Relaxed structures: Ga2AlAsSb2

In Ga2AlAsSb2, one Ga atom in 8 (site 3 of 4) was replaced by Si or Sn. All runs used one cell of 24 atoms, in which the atoms and the lattice relaxed.

Si substituting for Ga (site 3 of 4) in Ga2AlAsSb2 (Pm), 1 in 8, relaxed in r2SCAN:
24
Lattice="7.3701 4.2524 -0.022 -7.3701 4.2524 0.022 -0.031 4.2524 10.3322" pbc="T T T"
Ga 0.039 4.231 0.027
Ga -7.331 4.274 0.049
Al -3.707 6.379 0.111
Al 3.662 6.379 0.094
As -3.747 6.379 2.622
As 3.644 6.379 2.581
Sb 0.004 4.241 2.667
Sb 0.004 8.516 2.667
Al 4.773 4.271 3.339
Al -2.597 4.234 3.361
Si -6.072 6.379 3.563
Ga 1.327 6.379 3.562
Sb -2.48 4.249 5.989
As -6.141 6.379 5.988
As 1.234 6.379 6.036
Sb -2.48 8.508 5.989
Ga 2.363 4.261 6.777
Ga -1.15 6.379 6.808
Ga 2.363 8.496 6.777
Ga -1.151 10.631 6.83
Sb 2.434 8.509 9.433
Sb -1.263 6.379 9.473
Sb -4.936 8.501 9.455
Sb -1.241 10.631 9.521

Si substituting for Ga (site 3 of 4) in Ga2AlAsSb2 (Pm), 1 in 8, relaxed in PBEsol:
24
Lattice="7.346 4.2429 -0.0183 -7.346 4.2429 0.0183 -0.0258 4.2429 10.298" pbc="T T T"
Ga 0.04 4.22 0.027
Ga -7.306 4.266 0.045
Al -3.7 6.364 0.11
Al 3.649 6.364 0.095
As -3.747 6.364 2.618
As 3.63 6.364 2.576
Sb 0.006 4.234 2.658
Sb 0.006 8.495 2.658
Al -2.591 4.225 3.346
Al 4.755 4.261 3.328
Si -6.057 6.364 3.548
Ga 1.324 6.364 3.554
Sb -2.464 4.239 5.97
As -6.113 6.364 5.969
As 1.236 6.364 6.021
Sb -2.464 8.49 5.97
Ga 2.362 4.25 6.75
Ga -1.141 6.364 6.784
Ga 2.362 8.478 6.75
Ga -1.14 10.607 6.81
Sb -1.254 6.364 9.44
Sb -4.914 8.481 9.415
Sb 2.432 8.491 9.396
Sb -1.232 10.607 9.493

Sn substituting for Ga (site 3 of 4) in Ga2AlAsSb2 (Pm), 1 in 8, relaxed in r2SCAN:
24
Lattice="7.4221 4.2819 -0.0197 -7.4221 4.2819 0.0197 -0.0278 4.2819 10.4435" pbc="T T T"
Al -3.693 6.423 0.101
Al 3.693 6.423 0.113
Sb -0.065 4.401 2.614
As -3.584 6.423 2.579
As 3.672 6.423 2.617
Sb -0.065 8.445 2.614
Al -2.605 4.258 3.403
Al 4.817 4.306 3.383
Sn -6.095 6.423 3.584
Ga 1.339 6.423 3.615
Sb -2.514 4.289 6.047
Sb -2.514 8.557 6.047
As 1.236 6.423 6.112
As -6.194 6.423 6.248
Ga 2.38 4.305 6.914
Ga -1.166 6.423 6.885
Ga 6.225 6.423 6.861
Ga 2.38 8.541 6.914
Sb -1.258 10.705 9.542
Sb -1.27 6.423 9.573
Sb -4.957 8.57 9.598
Sb 2.465 8.558 9.579
Ga -7.427 8.56 10.44
Ga -0.005 8.567 10.42

Sn substituting for Ga (site 3 of 4) in Ga2AlAsSb2 (Pm), 1 in 8, relaxed in PBEsol:
24
Lattice="7.3982 4.2706 -0.0176 -7.3982 4.2706 0.0176 -0.025 4.2706 10.4079" pbc="T T T"
Al -3.681 6.406 0.098
Al 3.682 6.406 0.113
Sb -0.068 4.401 2.605
As -3.58 6.406 2.577
As 3.655 6.406 2.612
Sb -0.068 8.411 2.605
Al -2.602 4.244 3.394
Al 4.796 4.297 3.376
Sn -6.087 6.406 3.56
Ga 1.339 6.406 3.613
Sb -2.501 4.279 6.03
Sb -2.501 8.532 6.03
As 1.236 6.406 6.1
As -6.165 6.406 6.22
Ga 6.211 6.406 6.834
Ga 2.377 4.293 6.887
Ga -1.158 6.406 6.866
Ga 2.377 8.519 6.887
Sb -1.262 6.406 9.543
Sb 2.462 8.536 9.541
Sb -1.249 10.676 9.506
Sb -4.937 8.546 9.558
Ga -7.399 8.537 10.401
Ga -0.001 8.546 10.384
